Monoclinic Cd3SbI3 from first principles

Cd3SbI3 was built from Zn3SbI3 (Pm) by replacing Zn by Cd.

How was it computed?
r2SCAN: meta-GGA DFT (VASP), gave the structure
HSE06: hybrid DFT (VASP), at the r2SCAN geometry
PBEsol: plane-wave DFT (VASP), relaxed for itself
PBEsol+SOC: plane-wave DFT (VASP), at the r2SCAN geometry

Computing times, on virtual CPUs of a shared Intel Xeon server
Method | k-points | One run
r2SCAN (VASP) | 5×8×5 | not given
r2SCAN (GPAW) | 5×8×5 | 4 min on 8 CPUs
PBEsol (VASP) | 5×8×5 | not given
PBEsol+SOC (VASP) | 5×8×5 | not given
LAK (VASP) | 5×8×5 | not given
HSE06 (VASP) | 3×5×3 | not given
HSE12 (VASP) | 3×5×3 | not given
One run is the wall time to compute the 7-atom cell from scratch, at fixed geometry with those k-points, plus any analysis of its bands, orbitals and charges, which differs between methods.

The formation energy's elemental references include the I2 molecule.

Where are the atoms?
The crystal is monoclinic, Pm (No. 6), with a = 7.668 Å, b = 4.760 Å, c = 7.982 Å, β = 91.4°. Its sites are Cd 1a (0.006, 0, 0.995), 1a (0.503, 0, 0.740), 1b (0.955, 1/2, 0.550); Sb 1a (0.853, 0, 0.683); I 1a (0.369, 0, 0.068), 1b (0.880, 1/2, 0.185), 1b (0.348, 1/2, 0.564).

What does the calculation predict?
Property | Method and value
Band gap (eV) | r2SCAN gives 1.18, HSE06 gives 1.52, PBEsol gives 0.71, PBEsol+SOC gives 0.65
Formation energy (eV/atom) | r2SCAN gives −0.607, PBEsol gives −0.477
Volume per atom (Å³) | r2SCAN gives 41.60, PBEsol gives 40.17
Harmonic-mean electron mass (m_e) | r2SCAN gives 0.171
Harmonic-mean hole mass (m_e) | r2SCAN gives 0.26
Highest TO phonon at Γ (cm⁻¹) | PBEsol gives 200

In r2SCAN the gap is direct; the valence edge is mainly Sb p.

What is known of its stability?
At 0 K, PBEsol finds no imaginary vibration at the zone centre.